Relaxed structures: Sn3Br2I4

The amount of Se in Sn3Br2I4 was varied, by putting it in place of one Br atom in cells of 36 and 18 atoms. In each cell the atoms and the lattice relaxed.

Sn3Br2I4 (P-3m1), relaxed in BEEF-vdW (VASP):
{"group": "P-3m1", "cell": {"a": 4.563, "c": 21.736}, "sites": [["Br", "2c", 0, 0, 0.2513], ["I", "2d", "1/3", "2/3", 0.0875], ["I", "2d", "1/3", "2/3", 0.5873], ["Sn", "1a", 0, 0, 0], ["Sn", "2d", "1/3", "2/3", 0.3245]]}

Sn3Br2I4 (P-3m1), relaxed in vdW-DF2 (SIESTA):
{"group": "P-3m1", "cell": {"a": 4.646, "c": 20.865}, "sites": [["Br", "2c", 0, 0, 0.2455], ["I", "2d", "1/3", "2/3", 0.0937], ["I", "2d", "1/3", "2/3", 0.5815], ["Sn", "1a", 0, 0, 0], ["Sn", "2d", "1/3", "2/3", 0.3242]]}

Se substituting for Br in Sn3Br2I4 (P-3m1), 12.5% Se, spin-polarized, relaxed in r2SCAN+rVV10 (our DFT code):
{"group": "P3m1", "cell": {"a": 8.775, "c": 20.485}, "sites": [["Br", "1a", 0, 0, 0.7536], ["Br", "3d", 0.0027, 0.5013, 0.7535], ["Br", "3d", 0.5065, 0.0129, 0.245], ["I", "1b", "1/3", "2/3", 0.4192], ["I", "1b", "1/3", "2/3", 0.9074], ["I", "1c", "2/3", "1/3", 0.0923], ["I", "1c", "2/3", "1/3", 0.5814], ["I", "3d", 0.1659, 0.3318, 0.5819], ["I", "3d", 0.1662, 0.3324, 0.0942], ["I", "3d", 0.3232, 0.1616, 0.4171], ["I", "3d", 0.3341, 0.167, 0.9081], ["Se", "1a", 0, 0, 0.2533], ["Sn", "1a", 0, 0, 0.0014], ["Sn", "1b", "1/3", "2/3", 0.6753], ["Sn", "1c", "2/3", "1/3", 0.3219], ["Sn", "3d", 0.001, 0.5005, 0.0008], ["Sn", "3d", 0.1591, 0.3182, 0.3223], ["Sn", "3d", 0.3328, 0.1664, 0.6752]]}

Se substituting for Br in Sn3Br2I4 (P-3m1), 12.5% Se, spin-polarized, relaxed in rVV10 (our DFT code):
{"group": "P3m1", "cell": {"a": 8.889, "c": 20.326}, "sites": [["Br", "1a", 0, 0, 0.7563], ["Br", "3d", 0.0023, 0.5011, 0.7558], ["Br", "3d", 0.5032, 0.0064, 0.243], ["I", "1b", "1/3", "2/3", 0.4211], ["I", "1b", "1/3", "2/3", 0.9054], ["I", "1c", "2/3", "1/3", 0.0958], ["I", "1c", "2/3", "1/3", 0.5793], ["I", "3d", 0.1654, 0.3309, 0.0968], ["I", "3d", 0.166, 0.3321, 0.5792], ["I", "3d", 0.3291, 0.1645, 0.4199], ["I", "3d", 0.3355, 0.1678, 0.9056], ["Se", "1a", 0, 0, 0.2483], ["Sn", "1a", 0, 0, 0.0006], ["Sn", "1b", "1/3", "2/3", 0.6748], ["Sn", "1c", "2/3", "1/3", 0.3241], ["Sn", "3d", 0.0009, 0.5004, 0.0014], ["Sn", "3d", 0.1601, 0.3202, 0.3211], ["Sn", "3d", 0.3327, 0.1664, 0.6753]]}

Se substituting for Br in Sn3Br2I4 (P-3m1), 12.5% Se, spin-polarized, relaxed in BEEF-vdW (VASP):
{"group": "P3m1", "cell": {"a": 9.069, "c": 21.834}, "sites": [["Br", "1a", 0, 0, 0.7492], ["Br", "3d", 0.0001, 0.5, 0.7493], ["Br", "3d", 0.5065, 0.013, 0.2494], ["I", "1b", "1/3", "2/3", 0.4141], ["I", "1b", "1/3", "2/3", 0.9122], ["I", "1c", "2/3", "1/3", 0.087], ["I", "1c", "2/3", "1/3", 0.5868], ["I", "3d", 0.1666, 0.3332, 0.0883], ["I", "3d", 0.1667, 0.3334, 0.5873], ["I", "3d", 0.3231, 0.1616, 0.4129], ["I", "3d", 0.3335, 0.1668, 0.9128], ["Se", "1a", 0, 0, 0.2573], ["Sn", "1a", 0, 0, 0.001], ["Sn", "1b", "1/3", "2/3", 0.6757], ["Sn", "1c", "2/3", "1/3", 0.3192], ["Sn", "3d", 0.0003, 0.5002, 0.0002], ["Sn", "3d", 0.157, 0.314, 0.3236], ["Sn", "3d", 0.3332, 0.1666, 0.6753]]}

Se substituting for Br in Sn3Br2I4 (P-3m1), 12.5% Se, spin-polarized, relaxed in vdW-DF2 (SIESTA):
{"group": "P3m1", "cell": {"a": 9.236, "c": 20.936}, "sites": [["Br", "1a", 0, 0, 0.7552], ["Br", "3d", 0.0009, 0.5005, 0.7548], ["Br", "3d", 0.5026, 0.0052, 0.2441], ["I", "1b", "1/3", "2/3", 0.4201], ["I", "1b", "1/3", "2/3", 0.9067], ["I", "1c", "2/3", "1/3", 0.0944], ["I", "1c", "2/3", "1/3", 0.5811], ["I", "3d", 0.1661, 0.3321, 0.0949], ["I", "3d", 0.1664, 0.3328, 0.581], ["I", "3d", 0.3306, 0.1653, 0.4188], ["I", "3d", 0.3343, 0.1671, 0.9067], ["Se", "1a", 0, 0, 0.2482], ["Sn", "1a", 0, 0, 0.0003], ["Sn", "1b", "1/3", "2/3", 0.6752], ["Sn", "1c", "2/3", "1/3", 0.3243], ["Sn", "3d", 0.0004, 0.5002, 0.001], ["Sn", "3d", 0.1605, 0.321, 0.3213], ["Sn", "3d", 0.3329, 0.1665, 0.6755]]}

Se substituting for Br in Sn3Br2I4 (P-3m1), 25% Se, spin-polarized, relaxed in r2SCAN+rVV10 (our DFT code):
18
Lattice="4.3437 0 0 -2.1718 3.7617 0 0 0 41.1215" pbc="T T T"
Sn 0 0 0.151
I 0 2.508 2.075
Se 0 0 5.173
Sn 0 2.508 6.469
I 2.172 1.254 8.477
I 0 2.508 11.821
Sn 2.172 1.254 13.757
Br 0 0 15.392
I 2.172 1.254 18.578
Sn 0 0 20.506
I 0 2.508 22.441
Br 0 0 25.625
Sn 0 2.508 27.248
I 2.172 1.254 29.195
I 0 2.508 32.591
Sn 2.172 1.254 34.53
Br 0 0 36.163
I 2.172 1.254 39.343

Se substituting for Br in Sn3Br2I4 (P-3m1), 25% Se, spin-polarized, relaxed in rVV10 (our DFT code):
18
Lattice="4.4136 0 0 -2.2068 3.8223 0 0 0 40.755" pbc="T T T"
Sn 0 0 0.14
I 0 2.548 2.097
Se 0 0 5.074
Sn 0 2.548 6.423
I 2.207 1.274 8.487
I 0 2.548 11.677
Sn 2.207 1.274 13.641
Br 0 0 15.302
I 2.207 1.274 18.361
Sn 0 0 20.317
I 0 2.548 22.284
Br 0 0 25.35
Sn 0 2.548 26.999
I 2.207 1.274 28.979
I 0 2.548 32.25
Sn 2.207 1.274 34.221
Br 0 0 35.881
I 2.207 1.274 38.935

Se substituting for Br in Sn3Br2I4 (P-3m1), 25% Se, spin-polarized, relaxed in BEEF-vdW (VASP):
18
Lattice="4.4868 0 0 -2.2434 3.8857 0 0 0 43.8746" pbc="T T T"
Sn 0 0 0.104
I 0 2.59 2.044
Se 0 0 5.62
Sn 0 2.59 6.915
I 2.243 1.295 8.964
I 0 2.59 12.752
Sn 2.243 1.295 14.7
Br 0 0 16.344
I 2.243 1.295 19.952
Sn 0 0 21.892
I 0 2.59 23.838
Br 0 0 27.456
Sn 0 2.59 29.09
I 2.243 1.295 31.047
I 0 2.59 34.878
Sn 2.243 1.295 36.827
Br 0 0 38.468
I 2.243 1.295 42.041
